Relaxed structures: CrTe

Shear strain was applied to CrTe between [1-100] and [0001]. The strain is the decrease of the right angle between them, in hundredths of a radian. Only the atoms relaxed in the strained cells.

CrTe (P63/mmc), +1.8% shear strain between [1-100] and [0001], spin-polarized, relaxed in PBE (GPAW):
{"group": "C2/m", "cell": {"a": 7.13, "b": 4.117, "c": 6.262, "beta": 91.03}, "sites": [["Cr", "2a", 0, 0, 0], ["Cr", "2c", 0, 0, 0.5], ["Te", "4i", 0.1666, 0.5, 0.75]]}

CrTe (P63/mmc), +3.6% shear strain between [1-100] and [0001], spin-polarized, relaxed in PBE (GPAW):
{"group": "C2/m", "cell": {"a": 7.131, "b": 4.117, "c": 6.263, "beta": 92.06}, "sites": [["Cr", "2a", 0, 0, 0], ["Cr", "2c", 0, 0, 0.5], ["Te", "4i", 0.1662, 0.5, 0.7501]]}

CrTe (P63/mmc), +5.4% shear strain between [1-100] and [0001], spin-polarized, relaxed in PBE (GPAW):
{"group": "C2/m", "cell": {"a": 7.133, "b": 4.117, "c": 6.264, "beta": 93.09}, "sites": [["Cr", "2a", 0, 0, 0], ["Cr", "2c", 0, 0, 0.5], ["Te", "4i", 0.1656, 0.5, 0.7502]]}
